Relaxed structures: ThAs2

In ThAs2, every As atom was replaced by P or Sb. Each began in the structure of ThAs2, and the atoms and the lattice relaxed within its symmetry.

ThAs2 (P4/nmm), relaxed in BLYP (VASP):
{"group": "P4/nmm", "origin": 2, "cell": {"a": 4.194, "c": 8.845}, "sites": [["As", "2a", 0.25, 0.75, 0], ["As", "2c", 0.25, 0.25, 0.6362], ["Th", "2c", 0.25, 0.25, 0.2826]]}

ThP2 (P4/nmm), unstable to distortion according to a learned potential, relaxed in PBEsol (our DFT code):
{"group": "P4/nmm", "origin": 2, "cell": {"a": 3.941, "c": 8.158}, "sites": [["P", "2a", 0.25, 0.75, 0], ["P", "2c", 0.25, 0.25, 0.639], ["Th", "2c", 0.25, 0.25, 0.2815]]}

ThP2 (P4/nmm), unstable to distortion according to a learned potential, relaxed in BLYP (VASP):
{"group": "P4/nmm", "origin": 2, "cell": {"a": 4.05, "c": 8.564}, "sites": [["P", "2a", 0.25, 0.75, 0], ["P", "2c", 0.25, 0.25, 0.6356], ["Th", "2c", 0.25, 0.25, 0.2819]]}

ThP2 (P4/nmm), unstable to distortion according to a learned potential, relaxed in r2SCAN+SOC (our DFT code):
{"group": "P4/nmm", "origin": 2, "cell": {"a": 3.971, "c": 8.395}, "sites": [["P", "2a", 0.25, 0.75, 0], ["P", "2c", 0.25, 0.25, 0.6345], ["Th", "2c", 0.25, 0.25, 0.2811]]}

ThSb2 (P4/nmm), relaxed in BLYP (VASP):
{"group": "P4/nmm", "origin": 2, "cell": {"a": 4.507, "c": 9.452}, "sites": [["Sb", "2a", 0.25, 0.75, 0], ["Sb", "2c", 0.25, 0.25, 0.6334], ["Th", "2c", 0.25, 0.25, 0.2781]]}

ThSb2 (P4/nmm), relaxed in r2SCAN+SOC (our DFT code):
{"group": "P4/nmm", "origin": 2, "cell": {"a": 4.404, "c": 9.226}, "sites": [["Sb", "2a", 0.25, 0.75, 0], ["Sb", "2c", 0.25, 0.25, 0.6322], ["Th", "2c", 0.25, 0.25, 0.2765]]}

ThP2 (P4/nmm), held on the lattice of ThAs2, relaxed in r2SCAN (our DFT code):
{"group": "P4/nmm", "origin": 2, "cell": {"a": 4.106, "c": 8.624}, "sites": [["P", "2a", 0.25, 0.75, 0], ["P", "2c", 0.25, 0.25, 0.6369], ["Th", "2c", 0.25, 0.25, 0.2821]]}

ThP2 (P4/nmm), held on the lattice of ThAs2, relaxed in PBEsol (our DFT code):
{"group": "P4/nmm", "origin": 2, "cell": {"a": 4.077, "c": 8.409}, "sites": [["P", "2a", 0.25, 0.75, 0], ["P", "2c", 0.25, 0.25, 0.6407], ["Th", "2c", 0.25, 0.25, 0.2813]]}

ThP2 (P4/nmm), held on the lattice of ThAs2, relaxed in BLYP (VASP):
{"group": "P4/nmm", "origin": 2, "cell": {"a": 4.194, "c": 8.845}, "sites": [["P", "2a", 0.25, 0.75, 0], ["P", "2c", 0.25, 0.25, 0.6368], ["Th", "2c", 0.25, 0.25, 0.2825]]}

ThP2 (P4/nmm), held on the lattice of ThAs2, relaxed in r2SCAN+SOC (our DFT code):
{"group": "P4/nmm", "origin": 2, "cell": {"a": 4.103, "c": 8.638}, "sites": [["P", "2a", 0.25, 0.75, 0], ["P", "2c", 0.25, 0.25, 0.6363], ["Th", "2c", 0.25, 0.25, 0.2818]]}
